Relaxed structures: Hf2Sn

Films of Hf2Sn with (001) faces were cut to different thicknesses. Each has the bulk's composition, and bare surfaces. The in-plane lattice was held at the bulk's, and all atoms relaxed.

Hf2Sn (I4/mmm), relaxed in mBEEF (VASP):
{"group": "I4/mmm", "cell": {"a": 3.625, "c": 9.594}, "sites": [["Hf", "4e", 0, 0, 0.3354], ["Sn", "2a", 0, 0, 0]]}

The (001) surface of Hf2Sn (I4/mmm), 4.8 Å film, relaxed in r2SCAN (VASP):
3
Lattice="3.6577 0 0 0 3.6577 0 0 0 16.1517" pbc="T T F"
Hf 0 0 6.669
Sn 1.829 1.829 8.076
Hf 0 0 9.482

The (001) surface of Hf2Sn (I4/mmm), 4.8 Å film, relaxed in PBEsol (GPAW):
3
Lattice="3.6381 0 0 0 3.6381 0 0 0 16.1517" pbc="T T F"
Hf 0 0 6.664
Sn 1.819 1.819 8.076
Hf 0 0 9.488

The (001) surface of Hf2Sn (I4/mmm), 4.8 Å film, relaxed in mBEEF (VASP):
3
Lattice="3.6251 0 0 0 3.6251 0 0 0 16.1517" pbc="T T F"
Hf 0 0 6.689
Sn 1.813 1.813 8.076
Hf 0 0 9.463

The (001) surface of Hf2Sn (I4/mmm), 9.6 Å film, relaxed in r2SCAN (VASP):
6
Lattice="3.6577 0 0 0 3.6577 0 0 0 20.9449" pbc="T T F"
Hf 0 0 6.616
Sn 1.829 1.829 8.085
Hf 0 0 9.627
Hf 1.829 1.829 11.318
Sn 0 0 12.86
Hf 1.829 1.829 14.329

The (001) surface of Hf2Sn (I4/mmm), 9.6 Å film, relaxed in PBEsol (GPAW):
6
Lattice="3.6381 0 0 0 3.6381 0 0 0 20.9449" pbc="T T F"
Hf 0 0 6.635
Sn 1.819 1.819 8.107
Hf 0 0 9.636
Hf 1.819 1.819 11.309
Sn 0 0 12.838
Hf 1.819 1.819 14.31

The (001) surface of Hf2Sn (I4/mmm), 9.6 Å film, relaxed in mBEEF (VASP):
6
Lattice="3.6251 0 0 0 3.6251 0 0 0 20.9449" pbc="T T F"
Hf 0 0 6.668
Sn 1.813 1.813 8.098
Hf 0 0 9.634
Hf 1.813 1.813 11.311
Sn 0 0 12.846
Hf 1.813 1.813 14.277

The (001) surface of Hf2Sn (I4/mmm), 14.4 Å film, relaxed in r2SCAN (VASP):
9
Lattice="3.6577 0 0 0 3.6577 0 0 0 25.7382" pbc="T T F"
Hf 0 0 6.563
Sn 1.829 1.829 8.079
Hf 0 0 9.606
Hf 1.829 1.829 11.28
Sn 0 0 12.869
Hf 1.829 1.829 14.458
Hf 0 0 16.132
Sn 1.829 1.829 17.659
Hf 0 0 19.175

The (001) surface of Hf2Sn (I4/mmm), 14.4 Å film, relaxed in PBEsol (GPAW):
9
Lattice="3.6381 0 0 0 3.6381 0 0 0 25.7382" pbc="T T F"
Hf 0 0 6.602
Sn 1.819 1.819 8.116
Hf 0 0 9.633
Hf 1.819 1.819 11.296
Sn 0 0 12.869
Hf 1.819 1.819 14.442
Hf 0 0 16.106
Sn 1.819 1.819 17.622
Hf 0 0 19.136

The (001) surface of Hf2Sn (I4/mmm), 14.4 Å film, relaxed in mBEEF (VASP):
9
Lattice="3.6251 0 0 0 3.6251 0 0 0 25.7382" pbc="T T F"
Hf 0 0 6.622
Sn 1.813 1.813 8.103
Hf 0 0 9.622
Hf 1.813 1.813 11.284
Sn 0 0 12.869
Hf 1.813 1.813 14.454
Hf 0 0 16.116
Sn 1.813 1.813 17.635
Hf 0 0 19.116

The (001) surface of Hf2Sn (I4/mmm), 19.2 Å film, relaxed in r2SCAN (VASP):
12
Lattice="3.6577 0 0 0 3.6577 0 0 0 30.5314" pbc="T T F"
Hf 0 0 6.547
Sn 1.829 1.829 8.059
Hf 0 0 9.583
Hf 1.829 1.829 11.26
Sn 0 0 12.861
Hf 1.829 1.829 14.44
Hf 0 0 16.092
Sn 1.829 1.829 17.67
Hf 0 0 19.271
Hf 1.829 1.829 20.948
Sn 0 0 22.472
Hf 1.829 1.829 23.984

The (001) surface of Hf2Sn (I4/mmm), 19.2 Å film, relaxed in PBEsol (GPAW):
12
Lattice="3.6381 0 0 0 3.6381 0 0 0 30.5314" pbc="T T F"
Hf 0 0 6.607
Sn 1.819 1.819 8.118
Hf 0 0 9.632
Hf 1.819 1.819 11.295
Sn 0 0 12.881
Hf 1.819 1.819 14.444
Hf 0 0 16.087
Sn 1.819 1.819 17.65
Hf 0 0 19.236
Hf 1.819 1.819 20.899
Sn 0 0 22.414
Hf 1.819 1.819 23.925

The (001) surface of Hf2Sn (I4/mmm), 19.2 Å film, relaxed in mBEEF (VASP):
12
Lattice="3.6251 0 0 0 3.6251 0 0 0 30.5314" pbc="T T F"
Hf 0 0 6.673
Sn 1.813 1.813 8.151
Hf 0 0 9.655
Hf 1.813 1.813 11.313
Sn 0 0 12.907
Hf 1.813 1.813 14.455
Hf 0 0 16.076
Sn 1.813 1.813 17.624
Hf 0 0 19.219
Hf 1.813 1.813 20.876
Sn 0 0 22.38
Hf 1.813 1.813 23.858
